Orthorhombic ScAgMnO4 from first principles

The starting structure is that of NaScSnO4 (Pmc21), with Sn replaced by Mn, and Na replaced by Ag.

Method
VASP relaxed the atoms and the lattice in PBE+U, with PBE PAW potentials (O, Sc_sv, Mn_pv, Ag), a 520 eV cutoff, Gaussian smearing of 0.05 eV, U = 3.9 eV on Mn d and 8×2×3 k-points along the computed cell's own vectors. r2SCAN was run once at that geometry, with no U, from the same starting spins. The spins are collinear and spin–orbit coupling is left out, so no moment has an orbital part. An atom's moment is the part within a sphere round it, so the atoms' moments needn't add up to the cell's. In a test, such moments on V to Ni lay typically 0.2 to 0.4 μB from measured ordered moments. In a test, a search of spin orders like the one below ended with antiparallel spins for three in four known antiferromagnets, and with parallel ones for seven in eight ferromagnets.

Computing times, on virtual CPUs of a shared server
Method | k-points | Work | Runs | Total CPU time
PBE+U (VASP) | 8×2×3 | 1 cell of 28 atoms, relaxed | 4 | 3.5 h
r2SCAN (VASP) | 8×2×3 | 1 cell of 28 atoms, fixed geometry | 1 | 1.7 h
A total includes any relaxation, mostly from another method's geometry, and further runs for band edges, spin states, other properties or references, whose cells and meshes can differ.

The PBE+U formation energy is against the pure elements, each relaxed by the same method but with no U on Mn. It includes the fitted corrections of Wang et al. (2021) that the Materials Project uses: −0.687 eV for each O and −1.668 eV for each Mn. In a test on known compounds, such values lay typically 0.05 eV per atom from measured enthalpies, and over 0.18 in one case of ten. It doesn't show whether the crystal is stable against other compounds.

Results
Net spin moment of the 28-atom cell: PBE+U gives 12.00 μB, r2SCAN gives 12.01 μB
Formation energy: PBE+U gives −2.203 eV/atom
Volume: PBE+U gives 11.41 Å³ per atom

In PBE+U the state given has parallel spins, and a gap at the computed k-points. Its spins started with sizes of 5 μB on Mn. The crystal was first relaxed from a start with parallel spins, and two other patterns of signs were then tried at that geometry. The first state is the one given. The nearest other had antiparallel spins that cancel, and lay 3 meV per atom of Mn above it. So small a difference leaves the true order open. The relaxation kept the symmetry of the atoms and their starting spins. Any distortions of under 0.02 Å were then averaged out.

Structure
The crystal is orthorhombic, Pmc21 (No. 26), with a = 3.057 Å, b = 11.078 Å, c = 9.432 Å. These and the sites are of the conventional cell, and the computed one has 28 atoms.

Element | Site | Position | Spin moment in PBE+U (μB) | Spin moment in r2SCAN (μB)
O | 2b | 1/2, 0.3880, 0.1900 | −0.09 | −0.02
O | 2a | 0, 0.1002, 0.7852 | −0.03 | 0.01
O | 2b | 1/2, 0.7435, 0.1218 | −0.14 | −0.07
O | 2a | 0, 0.2238, 0.4021 | −0.06 | −0.01
O | 2b | 1/2, 0.6675, 0.4251 | −0.15 | −0.07
O | 2a | 0, 0.1908, 0.0708 | −0.06 | 0.00
O | 2b | 1/2, 0.0400, 0.5357 | −0.09 | −0.02
O | 2a | 0, 0.4673, 0.4894 | −0.04 | 0.00
Sc | 2b | 1/2, 0.1343, 0.9298 | 0.02 | 0.02
Sc | 2b | 1/2, 0.3531, 0.4170 | 0.02 | 0.02
Mn | 2a | 0, 0.3624, 0.0547 | 3.32 | 3.02
Mn | 2a | 0, 0.1469, 0.5862 | 3.30 | 3.02
Ag | 2b | 1/2, 0.0992, 0.2534 | −0.01 | 0.01
Ag | 2a | 0, 0.5884, 0.2388 | −0.06 | −0.03